Relaxed structures: FeSi2

In FeSi2, one Si atom in 16 was replaced by Ga, Ge or As. All runs used one cell of 24 atoms, in which the atoms and the lattice relaxed.

FeSi2 (P4/mmm), relaxed in HISS:
{"group": "P4/mmm", "cell": {"a": 2.642, "c": 5.073}, "sites": [["Fe", "1a", 0, 0, 0], ["Si", "2h", 0.5, 0.5, 0.2707]]}

Ga substituting for Si in FeSi2 (P4/mmm), 1 in 16, relaxed in PBEsol:
{"group": "I4mm", "cell": {"a": 7.584, "c": 10.276}, "sites": [["Fe", "8d", 0, 0.2497, 0.5025], ["Fe", "8d", 0, 0.2536, 0.995], ["Ga", "2a", 0, 0, 0.1455], ["Si", "2a", 0, 0, 0.371], ["Si", "2a", 0, 0, 0.6376], ["Si", "2a", 0, 0, 0.8651], ["Si", "4b", 0, 0.5, 0.1354], ["Si", "4b", 0, 0.5, 0.3633], ["Si", "8c", 0.2487, 0.2487, 0.1348], ["Si", "8c", 0.249, 0.249, 0.3636]]}

Ga substituting for Si in FeSi2 (P4/mmm), 1 in 16, relaxed in r2SCAN:
{"group": "I4mm", "cell": {"a": 7.591, "c": 10.286}, "sites": [["Fe", "8d", 0, 0.2496, 0.5023], ["Fe", "8d", 0, 0.2537, 0.9952], ["Ga", "2a", 0, 0, 0.1454], ["Si", "2a", 0, 0, 0.3711], ["Si", "2a", 0, 0, 0.6371], ["Si", "2a", 0, 0, 0.8652], ["Si", "4b", 0, 0.5, 0.135], ["Si", "4b", 0, 0.5, 0.3637], ["Si", "8c", 0.2488, 0.2488, 0.1345], ["Si", "8c", 0.2491, 0.2491, 0.3639]]}

Ga substituting for Si in FeSi2 (P4/mmm), 1 in 16, relaxed in HISS:
{"group": "I4mm", "cell": {"a": 7.509, "c": 10.174}, "sites": [["Fe", "8d", 0, 0.2495, 0.5018], ["Fe", "8d", 0, 0.2539, 0.9956], ["Ga", "2a", 0, 0, 0.1452], ["Si", "2a", 0, 0, 0.3718], ["Si", "2a", 0, 0, 0.6366], ["Si", "2a", 0, 0, 0.8665], ["Si", "4b", 0, 0.5, 0.1341], ["Si", "4b", 0, 0.5, 0.3644], ["Si", "8c", 0.2489, 0.2489, 0.1337], ["Si", "8c", 0.2495, 0.2495, 0.3646]]}

Ga substituting for Si in FeSi2 (P4/mmm), 1 in 16, relaxed in HSE06:
{"group": "I4mm", "cell": {"a": 7.541, "c": 10.26}, "sites": [["Fe", "8d", 0, 0.2496, 0.5021], ["Fe", "8d", 0, 0.2539, 0.9953], ["Ga", "2a", 0, 0, 0.1457], ["Si", "2a", 0, 0, 0.3716], ["Si", "2a", 0, 0, 0.6372], ["Si", "2a", 0, 0, 0.8659], ["Si", "4b", 0, 0.5, 0.1346], ["Si", "4b", 0, 0.5, 0.3639], ["Si", "8c", 0.2489, 0.2489, 0.1342], ["Si", "8c", 0.2493, 0.2493, 0.3641]]}

Ge substituting for Si in FeSi2 (P4/mmm), 1 in 16, relaxed in PBEsol:
{"group": "I4mm", "cell": {"a": 7.591, "c": 10.241}, "sites": [["Fe", "8d", 0, 0.25, 0.5002], ["Fe", "8d", 0, 0.2515, 0.9981], ["Ge", "2a", 0, 0, 0.1431], ["Si", "2a", 0, 0, 0.3708], ["Si", "2a", 0, 0, 0.6362], ["Si", "2a", 0, 0, 0.8636], ["Si", "4b", 0, 0.5, 0.1356], ["Si", "4b", 0, 0.5, 0.3636], ["Si", "8c", 0.2482, 0.2482, 0.6351], ["Si", "8c", 0.2498, 0.2498, 0.8636]]}

Ge substituting for Si in FeSi2 (P4/mmm), 1 in 16, relaxed in r2SCAN:
{"group": "I4mm", "cell": {"a": 7.598, "c": 10.248}, "sites": [["Fe", "8d", 0, 0.2499, 0.5002], ["Fe", "8d", 0, 0.2516, 0.9981], ["Ge", "2a", 0, 0, 0.1428], ["Si", "2a", 0, 0, 0.3709], ["Si", "2a", 0, 0, 0.6359], ["Si", "2a", 0, 0, 0.8638], ["Si", "4b", 0, 0.5, 0.1353], ["Si", "4b", 0, 0.5, 0.3639], ["Si", "8c", 0.2481, 0.2481, 0.6349], ["Si", "8c", 0.2497, 0.2497, 0.8639]]}

Ge substituting for Si in FeSi2 (P4/mmm), 1 in 16, relaxed in HISS:
{"group": "I4mm", "cell": {"a": 7.493, "c": 10.174}, "sites": [["Fe", "8d", 0, 0.2497, 0.5003], ["Fe", "8d", 0, 0.2517, 0.998], ["Ge", "2a", 0, 0, 0.1426], ["Si", "2a", 0, 0, 0.3711], ["Si", "2a", 0, 0, 0.6358], ["Si", "2a", 0, 0, 0.8644], ["Si", "4b", 0, 0.5, 0.1349], ["Si", "4b", 0, 0.5, 0.3642], ["Si", "8c", 0.2483, 0.2483, 0.6345], ["Si", "8c", 0.2498, 0.2498, 0.8642]]}

Ge substituting for Si in FeSi2 (P4/mmm), 1 in 16, relaxed in HSE06:
{"group": "I4mm", "cell": {"a": 7.532, "c": 10.248}, "sites": [["Fe", "8d", 0, 0.2497, 0.5003], ["Fe", "8d", 0, 0.2518, 0.9979], ["Ge", "2a", 0, 0, 0.1429], ["Si", "2a", 0, 0, 0.371], ["Si", "2a", 0, 0, 0.6362], ["Si", "2a", 0, 0, 0.8641], ["Si", "4b", 0, 0.5, 0.1353], ["Si", "4b", 0, 0.5, 0.3638], ["Si", "8c", 0.2482, 0.2482, 0.6348], ["Si", "8c", 0.2498, 0.2498, 0.8638]]}

As substituting for Si in FeSi2 (P4/mmm), 1 in 16, spin-polarized, relaxed in PBEsol:
{"group": "I4mm", "cell": {"a": 7.604, "c": 10.215}, "sites": [["As", "2a", 0, 0, 0.1413], ["Fe", "8d", 0, 0.2494, 0.0011], ["Fe", "8d", 0, 0.2505, 0.498], ["Si", "2a", 0, 0, 0.3711], ["Si", "2a", 0, 0, 0.6347], ["Si", "2a", 0, 0, 0.8621], ["Si", "4b", 0, 0.5, 0.1356], ["Si", "4b", 0, 0.5, 0.3636], ["Si", "8c", 0.2447, 0.2447, 0.6353], ["Si", "8c", 0.2489, 0.2489, 0.8637]]}

As substituting for Si in FeSi2 (P4/mmm), 1 in 16, spin-polarized, relaxed in HISS (doubtful):
{"group": "I4mm", "cell": {"a": 7.643, "c": 10.111}, "sites": [["As", "2a", 0, 0, 0.1433], ["Fe", "8d", 0, 0.2456, 0.4979], ["Fe", "8d", 0, 0.2545, 0.0019], ["Si", "2a", 0, 0, 0.3726], ["Si", "2a", 0, 0, 0.6337], ["Si", "2a", 0, 0, 0.8634], ["Si", "4b", 0, 0.5, 0.1339], ["Si", "4b", 0, 0.5, 0.3636], ["Si", "8c", 0.2438, 0.2438, 0.6329], ["Si", "8c", 0.2483, 0.2483, 0.8652]]}

As substituting for Si in FeSi2 (P4/mmm), 1 in 16, spin-polarized, relaxed in HSE06 (doubtful):
{"group": "I4mm", "cell": {"a": 7.68, "c": 10.11}, "sites": [["As", "2a", 0, 0, 0.1361], ["Fe", "8d", 0, 0.2442, 0.4981], ["Fe", "8d", 0, 0.2583, 0.0012], ["Si", "2a", 0, 0, 0.3696], ["Si", "2a", 0, 0, 0.6351], ["Si", "2a", 0, 0, 0.8659], ["Si", "4b", 0, 0.5, 0.1346], ["Si", "4b", 0, 0.5, 0.3654], ["Si", "8c", 0.2445, 0.2445, 0.6335], ["Si", "8c", 0.2487, 0.2487, 0.8655]]}
